Relaxed structures: Ga8Te3Se4S

One point defect at a time was put into Ga8Te3Se4S: Te vacancy (site 1 of 3); S-on-Te antisite (site 2 of 3); Te vacancy (site 3 of 3). The perfect cell has 32 atoms. Its lattice was held, and the atoms relaxed.

Ga8Te3Se4S (Pm), relaxed in r2SCAN+D3(BJ):
{"group": "Pm", "cell": {"a": 6.646, "b": 3.862, "c": 16.544, "beta": 91.4}, "sites": [["Ga", "1a", 0.3448, 0, 0.6733], ["Ga", "1a", 0.3502, 0, 0.8202], ["Ga", "1a", 0.6501, 0, 0.3235], ["Ga", "1a", 0.6543, 0, 0.1768], ["Ga", "1b", 0.1335, 0.5, 0.1772], ["Ga", "1b", 0.1589, 0.5, 0.3238], ["Ga", "1b", 0.8465, 0.5, 0.6732], ["Ga", "1b", 0.8603, 0.5, 0.82], ["S", "1b", 0.8084, 0.5, 0.1194], ["Se", "1a", 0.3259, 0, 0.3903], ["Se", "1a", 0.6747, 0, 0.6065], ["Se", "1b", 0.1762, 0.5, 0.6053], ["Se", "1b", 0.1923, 0.5, 0.8867], ["Te", "1a", 0.3041, 0, 0.0954], ["Te", "1a", 0.6953, 0, 0.9024], ["Te", "1b", 0.8244, 0.5, 0.4058]]}

Ga8Te3Se4S (Pm), relaxed in rVV10:
{"group": "Pm", "cell": {"a": 6.797, "b": 3.954, "c": 16.487, "beta": 91.56}, "sites": [["Ga", "1a", 0.3442, 0, 0.6714], ["Ga", "1a", 0.351, 0, 0.8219], ["Ga", "1a", 0.6509, 0, 0.3252], ["Ga", "1a", 0.6536, 0, 0.1749], ["Ga", "1b", 0.133, 0.5, 0.1751], ["Ga", "1b", 0.1593, 0.5, 0.3253], ["Ga", "1b", 0.846, 0.5, 0.6719], ["Ga", "1b", 0.8603, 0.5, 0.8222], ["S", "1b", 0.808, 0.5, 0.1163], ["Se", "1a", 0.3269, 0, 0.3937], ["Se", "1a", 0.674, 0, 0.6032], ["Se", "1b", 0.1751, 0.5, 0.6016], ["Se", "1b", 0.1933, 0.5, 0.8902], ["Te", "1a", 0.3026, 0, 0.0916], ["Te", "1a", 0.6964, 0, 0.9064], ["Te", "1b", 0.8253, 0.5, 0.4091]]}

Ga8Te3Se4S (Pm), relaxed in r2SCAN+rVV10:
{"group": "Pm", "cell": {"a": 6.645, "b": 3.862, "c": 16.541, "beta": 91.4}, "sites": [["Ga", "1a", 0.3448, 0, 0.6732], ["Ga", "1a", 0.3501, 0, 0.8203], ["Ga", "1a", 0.6501, 0, 0.3236], ["Ga", "1a", 0.6544, 0, 0.1767], ["Ga", "1b", 0.1336, 0.5, 0.1772], ["Ga", "1b", 0.159, 0.5, 0.3239], ["Ga", "1b", 0.8465, 0.5, 0.6731], ["Ga", "1b", 0.8602, 0.5, 0.82], ["S", "1b", 0.8085, 0.5, 0.1191], ["Se", "1a", 0.3259, 0, 0.3906], ["Se", "1a", 0.6747, 0, 0.6062], ["Se", "1b", 0.1763, 0.5, 0.605], ["Se", "1b", 0.1922, 0.5, 0.887], ["Te", "1a", 0.3041, 0, 0.0952], ["Te", "1a", 0.6953, 0, 0.9027], ["Te", "1b", 0.8244, 0.5, 0.4061]]}

A neutral Te vacancy (site 1 of 3) in Ga8Te3Se4S (Pm), 32-atom cell, relaxed in r2SCAN+D3(BJ):
31
Lattice="-6.6455 3.862 0.0818 6.6455 3.862 -0.0818 0.202 -3.862 -16.5432" pbc="T T T"
Te 2.2 0.001 -14.915
Te -4.445 -0.001 -14.833
Se -1.11 -1.931 -14.609
Se -1.104 1.931 -14.602
Ga 4.473 0.001 -13.573
Ga 1.087 -1.931 -13.54
Ga -2.172 -0.001 -13.492
Ga 1.093 1.931 -13.526
Ga 1.151 -1.931 -11.113
Ga -2.165 0 -11.057
Ga 4.481 0 -11.139
Ga 1.155 1.931 -11.091
Se 2.274 -0.011 -10.003
Se -1.054 1.931 -9.954
Se 5.599 1.931 -10.033
Se 2.274 3.873 -10.003
Te 1.381 1.931 -6.67
Se -2.036 0.03 -6.501
Se -2.036 3.832 -6.501
Ga 2.352 4.329 -5.527
Ga -0.874 1.931 -5.395
Ga -4.294 3.395 -5.445
Ga 5.255 1.931 -5.303
Ga 2.363 3.904 -3.078
Ga -0.806 1.931 -2.972
Ga -4.282 3.82 -2.996
Ga -0.819 5.793 -2.84
S 1.371 1.931 -2.13
S 1.308 5.793 -1.988
Te 4.653 3.895 -1.664
Te -1.992 3.829 -1.582

A neutral Te vacancy (site 1 of 3) in Ga8Te3Se4S (Pm), 32-atom cell, relaxed in rVV10:
31
Lattice="-6.7962 3.954 0.0904 6.7962 3.954 -0.0904 0.2287 -3.954 -16.4857" pbc="T T T"
Te 2.271 0.001 -14.938
Te -4.525 -0.001 -14.848
Se -1.114 -1.977 -14.62
Se -1.109 1.977 -14.612
Ga 4.594 0.002 -13.565
Ga 1.138 -1.977 -13.534
Ga -2.202 -0.002 -13.475
Ga 1.144 1.977 -13.523
Ga 1.2 -1.977 -11.055
Ga 4.607 0.001 -11.079
Ga -2.189 -0.001 -10.989
Ga 1.205 1.977 -11.036
Se 2.349 -0.012 -9.918
Se -1.054 1.977 -9.865
Se 5.753 1.977 -9.945
Se 2.349 3.966 -9.918
Te 1.393 1.977 -6.735
Se -2.09 0.022 -6.52
Se -2.09 3.932 -6.52
Ga 2.368 4.403 -5.557
Ga -4.429 3.505 -5.467
Ga -0.9 1.977 -5.409
Ga 5.427 1.977 -5.304
Ga 2.41 3.986 -3.037
Ga -0.815 1.977 -2.935
Ga -4.387 3.922 -2.947
Ga -0.816 5.931 -2.763
S 1.392 1.977 -2.049
S 1.35 5.931 -1.911
Te 4.767 3.991 -1.605
Te -2.029 3.917 -1.514

A neutral Te vacancy (site 1 of 3) in Ga8Te3Se4S (Pm), 32-atom cell, relaxed in r2SCAN+rVV10:
31
Lattice="-6.6448 3.8622 0.0815 6.6448 3.8622 -0.0815 0.2012 -3.8622 -16.5399" pbc="T T T"
Te 2.201 0.002 -14.914
Te -4.444 -0.002 -14.833
Se -1.109 -1.931 -14.608
Se -1.103 1.931 -14.601
Ga 4.474 0.001 -13.569
Ga 1.088 -1.931 -13.536
Ga -2.171 -0.001 -13.488
Ga 1.094 1.931 -13.521
Ga 1.152 -1.931 -11.108
Ga -2.164 0.001 -11.052
Ga 4.481 -0.001 -11.133
Ga 1.156 1.931 -11.085
Se 2.274 -0.011 -9.994
Se 5.599 1.931 -10.025
Se 2.274 3.873 -9.994
Se -1.053 1.931 -9.945
Te 1.378 1.931 -6.674
Se -2.039 0.03 -6.508
Se -2.039 3.832 -6.508
Ga 2.348 4.326 -5.529
Ga -0.878 1.931 -5.398
Ga -4.297 3.399 -5.447
Ga 5.255 1.931 -5.308
Ga 2.363 3.904 -3.078
Ga -0.809 1.931 -2.974
Ga -4.282 3.821 -2.996
Ga -0.819 5.793 -2.842
S 1.368 1.931 -2.127
S 1.308 5.793 -1.986
Te 4.653 3.895 -1.661
Te -1.992 3.83 -1.58

A neutral S-on-Te antisite (site 2 of 3) in Ga8Te3Se4S (Pm), 32-atom cell, relaxed in r2SCAN+D3(BJ):
32
Lattice="-6.6455 3.862 0.0818 6.6455 3.862 -0.0818 0.202 -3.862 -16.5432" pbc="T T T"
Te 2.248 0 -14.984
Se -1.058 -1.936 -14.682
Se -1.058 1.936 -14.682
S -4.382 0 -14.523
Ga 4.524 0 -13.656
Ga 1.178 -2.001 -13.618
Ga -2.19 0 -13.568
Ga 1.178 2.001 -13.618
Ga 1.194 -1.946 -11.183
Ga 4.518 0 -11.227
Ga 1.194 1.946 -11.183
Ga -2.137 0 -11.132
Se 2.307 0 -10.102
Se 5.63 1.932 -10.122
Se 2.316 3.862 -10.06
Se -1.015 1.93 -10.041
Te 1.214 1.93 -6.725
Te -5.431 1.932 -6.643
Se -2.12 0 -6.416
Se -2.124 3.862 -6.427
Ga 2.352 3.862 -5.374
Ga -1.024 1.936 -5.336
Ga -4.292 3.862 -5.29
Ga -1.024 5.788 -5.336
Ga -0.888 1.939 -2.912
Ga -4.356 3.862 -2.86
Ga 2.291 3.862 -2.944
Ga -0.888 5.785 -2.912
S 1.258 1.931 -1.976
S 1.258 5.793 -1.976
Te 4.608 3.862 -1.641
Te -2.05 3.862 -1.54

A neutral S-on-Te antisite (site 2 of 3) in Ga8Te3Se4S (Pm), 32-atom cell, relaxed in rVV10:
32
Lattice="-6.7962 3.954 0.0904 6.7962 3.954 -0.0904 0.2287 -3.954 -16.4857" pbc="T T T"
Te 2.31 0 -15.003
Se -1.071 -1.984 -14.69
Se -1.071 1.984 -14.69
S -4.467 0 -14.522
Ga 1.222 -2.05 -13.611
Ga 4.636 0 -13.646
Ga 1.222 2.05 -13.611
Ga -2.225 0 -13.544
Ga 4.634 0 -11.167
Ga 1.237 -1.993 -11.124
Ga -2.171 0 -11.057
Ga 1.237 1.993 -11.124
Se 2.373 0 -10.016
Se 5.774 1.978 -10.037
Se 2.384 3.954 -9.971
Se -1.022 1.976 -9.946
Te 1.248 1.976 -6.758
Te -5.548 1.978 -6.667
Se -2.168 3.954 -6.458
Se -2.162 0 -6.445
Ga 2.411 3.954 -5.387
Ga -1.039 1.983 -5.339
Ga -4.385 3.954 -5.292
Ga -1.039 5.925 -5.339
Ga -0.899 1.987 -2.865
Ga 2.354 3.954 -2.907
Ga -0.899 5.921 -2.865
Ga -4.446 3.954 -2.81
S 1.294 1.978 -1.918
S 1.294 5.93 -1.918
Te 4.726 3.954 -1.581
Te -2.087 3.954 -1.465

A neutral S-on-Te antisite (site 2 of 3) in Ga8Te3Se4S (Pm), 32-atom cell, relaxed in r2SCAN+rVV10:
32
Lattice="-6.6448 3.8622 0.0815 6.6448 3.8622 -0.0815 0.2012 -3.8622 -16.5399" pbc="T T T"
Te 2.251 0 -14.985
Se -1.055 -1.936 -14.684
Se -1.055 1.936 -14.684
S -4.379 0 -14.525
Ga 4.526 0 -13.655
Ga 1.18 -2.001 -13.616
Ga -2.187 0 -13.567
Ga 1.18 2.001 -13.616
Ga 1.197 -1.946 -11.178
Ga 4.52 0 -11.224
Ga 1.197 1.946 -11.178
Ga -2.135 0 -11.13
Se 2.31 0 -10.095
Se 5.632 1.932 -10.116
Se 2.319 3.862 -10.053
Se -1.013 1.93 -10.034
Te 1.211 1.931 -6.728
Te -5.433 1.932 -6.647
Se -2.123 0 -6.42
Se -2.127 3.862 -6.431
Ga 2.349 3.862 -5.373
Ga -1.027 1.936 -5.337
Ga -4.295 3.862 -5.291
Ga -1.027 5.789 -5.337
Ga -0.892 1.939 -2.911
Ga -4.359 3.862 -2.859
Ga 2.287 3.862 -2.942
Ga -0.892 5.785 -2.911
S 1.254 1.931 -1.971
S 1.254 5.794 -1.971
Te 4.604 3.862 -1.637
Te -2.053 3.862 -1.535

A neutral Te vacancy (site 3 of 3) in Ga8Te3Se4S (Pm), 32-atom cell, relaxed in r2SCAN+D3(BJ):
31
Lattice="-6.6455 3.862 0.0818 6.6455 3.862 -0.0818 0.202 -3.862 -16.5432" pbc="T T T"
Te 2.241 0 -14.995
Te -4.411 0 -14.916
Se -1.073 -1.941 -14.716
Se -1.073 1.941 -14.716
Ga 4.516 0 -13.662
Ga 1.116 -1.933 -13.628
Ga -2.127 0 -13.604
Ga 1.116 1.933 -13.628
Ga 1.175 -1.93 -11.198
Ga -2.13 0 -11.165
Ga 4.515 0 -11.232
Ga 1.175 1.93 -11.198
Se 2.306 0 -10.104
Se 5.618 1.934 -10.123
Se 2.307 3.862 -10.111
Se -1.027 1.928 -10.041
Te 1.215 1.891 -6.71
Te -5.43 1.971 -6.628
Se -2.114 0 -6.421
Se -2.038 3.862 -6.281
Ga 2.364 3.862 -5.468
Ga -0.989 1.88 -5.213
Ga -4.247 3.862 -5.25
Ga -0.989 5.845 -5.213
Ga 1.826 3.862 -3.081
Ga -0.888 1.446 -2.77
Ga -4.214 3.862 -2.824
Ga -0.888 6.278 -2.77
S 1.316 1.907 -1.92
S 1.316 5.817 -1.92
Te -1.903 3.862 -1.614

A neutral Te vacancy (site 3 of 3) in Ga8Te3Se4S (Pm), 32-atom cell, relaxed in rVV10:
31
Lattice="-6.7962 3.954 0.0904 6.7962 3.954 -0.0904 0.2287 -3.954 -16.4857" pbc="T T T"
Te 2.295 0 -15.01
Te -4.512 0 -14.921
Se -1.097 -1.99 -14.72
Se -1.097 1.99 -14.72
Ga 1.147 -1.977 -13.615
Ga -2.176 0 -13.581
Ga 4.618 0 -13.644
Ga 1.147 1.977 -13.615
Ga 4.624 0 -11.162
Ga 1.208 -1.975 -11.134
Ga -2.171 0 -11.089
Ga 1.208 1.975 -11.134
Se 2.365 0 -10.01
Se 5.755 1.981 -10.029
Se 2.365 3.954 -10.018
Se -1.042 1.973 -9.938
Te 1.261 1.934 -6.733
Te -5.535 2.02 -6.642
Se -2.127 0 -6.478
Se -2.071 3.954 -6.332
Ga 2.462 3.954 -5.514
Ga -1.004 1.932 -5.211
Ga -4.314 3.954 -5.249
Ga -1.004 5.976 -5.211
Ga 1.944 3.954 -3.056
Ga -4.288 3.954 -2.771
Ga -0.922 1.503 -2.697
Ga -0.922 6.406 -2.697
S 1.362 1.96 -1.879
S 1.362 5.948 -1.879
Te -1.939 3.954 -1.508

A neutral Te vacancy (site 3 of 3) in Ga8Te3Se4S (Pm), 32-atom cell, relaxed in r2SCAN+rVV10:
31
Lattice="-6.6448 3.8622 0.0815 6.6448 3.8622 -0.0815 0.2012 -3.8622 -16.5399" pbc="T T T"
Te 2.246 0 -14.998
Te -4.405 0 -14.919
Se -1.067 -1.942 -14.719
Se -1.067 1.942 -14.719
Ga 4.52 0 -13.662
Ga 1.121 -1.933 -13.627
Ga -2.121 0 -13.605
Ga 1.121 1.933 -13.627
Ga 1.18 -1.93 -11.196
Ga -2.124 0 -11.164
Ga 4.52 0 -11.23
Ga 1.18 1.93 -11.196
Se 2.311 0 -10.098
Se 5.623 1.934 -10.118
Se 2.312 3.862 -10.105
Se -1.022 1.928 -10.036
Te 1.212 1.891 -6.711
Te -5.433 1.971 -6.629
Se -2.117 0 -6.422
Se -2.044 3.862 -6.284
Ga 2.36 3.862 -5.464
Ga -0.993 1.881 -5.213
Ga -4.253 3.862 -5.247
Ga -0.993 5.844 -5.213
Ga 1.82 3.862 -3.076
Ga -0.897 1.45 -2.769
Ga -4.223 3.862 -2.82
Ga -0.897 6.274 -2.769
S 1.307 1.906 -1.912
S 1.308 5.818 -1.912
Te -1.911 3.862 -1.608
